Orthorhombic W3SiGe5 from first principles

This crystal was modelled from WAs2 (I4/mmm; itself made from WSi2 by substitution) by replacing As by Si, then replacing 83.3% of the Si by Ge in an ordered pattern.

How was it computed?
The geometry is from PBE (GPAW, 500 eV cutoff) under symmetry constraints. Values from the machine-learned potential SevenNet-l3i5 follow a separate relaxation.

Computing times, on virtual CPUs of a shared server
Method | k-points | One run
PBE (GPAW) | 8×8×8 | 2.8 min on 6 CPUs
SevenNet-l3i5 | n/a | under 1 s on 1 CPU
One run is the wall time to compute the 9-atom cell from scratch, at fixed geometry with those k-points, plus any analysis of its bands, orbitals and charges, which differs between methods.

The density of states is a broadened average over interpolated bands, and can be 20% or more from the value at the Fermi level itself.

Where are the atoms?
The crystal is orthorhombic (Fmm2). Its primitive cell in JSON:
{"lattice_angstrom": [[-1.6625, -1.6625, -4.1053], [1.6625, 1.6625, -4.1053], [3.3265, -6.6515, 0.0]], "species": ["Ge", "Ge", "Ge", "Ge", "Ge", "Si", "W", "W", "W"], "fractional": [[0.3313, 0.9979, 0.6667], [0.6655, 0.661, 0.9955], [0.9943, 0.3322, 0.3378], [0.3354, 0.3368, 0.0013], [0.6701, 0.0021, 0.332], [0.0078, 0.6745, 0.6667], [0.9992, 0.9961, 0.997], [0.3294, 0.6658, 0.3364], [0.6669, 0.3336, 0.6667]]}

What does the calculation predict?
Property | Method and value
Formation energy (eV/atom) | PBE gives 0.011, SevenNet-l3i5 gives −0.022
Volume per atom (Å³) | PBE gives 15.13, SevenNet-l3i5 gives 15.08
Bulk modulus (GPa) | SevenNet-l3i5 gives 176
Density of states within 0.4 eV of E_F (states/eV per atom) | PBE gives 0.26

It has no band gap in PBE, and the states at the Fermi level are mainly W d.

What is known of its stability?
At 0 K, SevenNet-l3i5 finds no imaginary vibration in a supercell of 72 atoms. Its PBE energy of mixing from WSi2 and WGe2 in the I4/mmm structure is +14 meV/atom.